Orthorhombic CdHg2Te3 from first principles

The starting structure is that of HgTe (F-43m), with 1/3 of the Hg replaced by Cd in one ordered arrangement.

r2SCAN: meta-GGA DFT (our DFT code), gave the structure
PBEsol: plane-wave DFT (our DFT code), relaxed for itself
PET-OMAD-S+D3(BJ): machine-learned potential, relaxed for itself
HSE06: hybrid DFT (our DFT code), relaxed for itself

Computing times, on virtual CPUs of a shared AMD EPYC server
Method | k-points | One run
r2SCAN (our DFT code) | 6×2×4 | 88 s on 2 CPUs
r2SCAN (VASP) | 6×2×4 | not given
PBEsol (our DFT code) | 6×2×4 | 79 s on 1 CPU
SCAN (VASP) | 6×2×4 | not given
HSE06 (our DFT code) | 3×1×2 | 88 s on 1 CPU
HSE06 (VASP) | 3×1×2 | not given
PET-OMAD-S+D3(BJ) | n/a | under 1 s on 1 CPU
One run is the wall time to compute the 12-atom cell from scratch, at fixed geometry with those k-points, plus any analysis of its bands, orbitals and charges, which differs between methods. Semilocal runs correct the energies, forces and stresses of HSE06 (our DFT code) and HSE06 (VASP) for a coarse k-mesh, and a single run's time leaves them out.

The crystal is orthorhombic (Pmm2). Its primitive cell in POSCAR format:
CdHg2Te3
1.0
4.6479 0 0
0 13.9516 0
0 0 6.5562
Cd Te Hg
2 6 4
Direct
0.5 0.6665 0.4997
0.5 0.3335 0.4997
0.5 0.1668 0.2509
0 0 0.751
0.5 0.8332 0.2509
0 0.6667 0.7483
0.5 0.5 0.2503
0 0.3333 0.7483
0 0.1668 0.0005
0.5 0 0.5009
0 0.8332 0.0005
0 0.5 0.999

Cd has 4 Te at 2.84 Å; Hg has 4 Te at 2.84 to 2.85 Å.

Property | Method and value
Formation energy (eV/atom) | r2SCAN gives −0.317, PBEsol gives −0.222, PET-OMAD-S+D3(BJ) gives −0.116, HSE06 gives −0.387
Bulk modulus (GPa) | PBEsol gives 42
Shear modulus (GPa) | PBEsol gives 14

At 0 K, PBEsol finds no imaginary vibration at the zone centre, though PET-OMAD-S+D3(BJ) finds a vibration that is very soft or unstable.